VReO4 (Cmcm)

The starting structure is Materials Project mp-1297017.

VASP relaxed the atoms and the lattice in PBE+U, with PBE PAW potentials (O, V_pv, Re), a 520 eV cutoff, Gaussian smearing of 0.05 eV, U = 3.25 eV on V d and 4×4×4 k-points along the computed cell's own vectors. r2SCAN was run once at that geometry, with no U, from the same starting spins. The spins are collinear and spin–orbit coupling is left out, so no moment has an orbital part. An atom's moment is the part within a sphere round it, so the atoms' moments needn't add up to the cell's. In a test, such moments on V to Ni lay typically 0.2 to 0.4 μB from measured ordered moments. In a test, a search of spin orders like the one below ended with antiparallel spins for three in four known antiferromagnets, and with parallel ones for seven in eight ferromagnets.

Computing times, on virtual CPUs of a shared server
Method | k-points | Work | Runs | Total CPU time
PBE+U (VASP) | 4×4×4 | 1 cell of 24 atoms, relaxed | 8 | 8.3 h
r2SCAN (VASP) | 4×4×4 | 1 cell of 24 atoms, fixed geometry | 1 | 67 min
A total includes any relaxation, mostly from another method's geometry, and further runs for band edges, spin states, other properties or references, whose cells and meshes can differ.

In a metal, r2SCAN tends to overstate moments. The PBE+U formation energy is against the pure elements, each relaxed by the same method but with no U on V. It includes the fitted corrections of Wang et al. (2021) that the Materials Project uses: −0.687 eV for each O and −1.700 eV for each V. In a test on known compounds, such values lay typically 0.05 eV per atom from measured enthalpies, and over 0.18 in one case of ten. It doesn't show whether the crystal is stable against other compounds.

Net spin moment of the 24-atom cell: PBE+U gives 0.03 μB, r2SCAN gives 0.29 μB
Formation energy: PBE+U gives −2.235 eV/atom
Volume: PBE+U gives 10.90 Å³ per atom

In PBE+U the state given has antiparallel spins that cancel, and no gap or one of under 0.1 eV. Its spins started with sizes of 3 μB on V. The crystal was first relaxed from a start with parallel spins, and two other patterns of signs were then tried at that geometry. The lower lay 76 meV per atom of V below the first state, so it was relaxed in its turn and is the one given. The first had parallel spins, with a net moment of 8.06 μB for this cell. An order that wasn't tried may lie lower. The relaxation kept the symmetry of the atoms and their starting spins. Any distortions of under 0.02 Å were then averaged out. The crystal started in the space group P21/m and ended in Cmcm. That change may belong to this one state at 0 K, and need not be seen in a sample.

The crystal is orthorhombic, Cmcm (No. 63), with a = 5.710 Å, b = 13.714 Å, c = 6.681 Å. These and the sites are of the conventional cell, and the computed one has 24 atoms.

Element | Site | Position | Spin moment in PBE+U (μB) | Spin moment in r2SCAN (μB)
O | 4c | 0, 0.0115, 1/4 | −0.02 | 0.02
O | 4c | 0, 0.7173, 1/4 | −0.02 | 0.02
O | 4c | 0, 0.5304, 1/4 | 0.02 | −0.03
O | 4c | 0, 0.2369, 1/4 | 0.02 | −0.02
O | 16h | 0.2561, 0.3750, 0.0372 | 0.00 | 0.00
V | 4c | 0, 0.1370, 3/4 | 1.78 | −1.57
V | 4c | 0, 0.3826, 1/4 | −1.82 | 1.70
Re | 8g | 0.2195, 0.1236, 1/4 | 0.02 | 0.00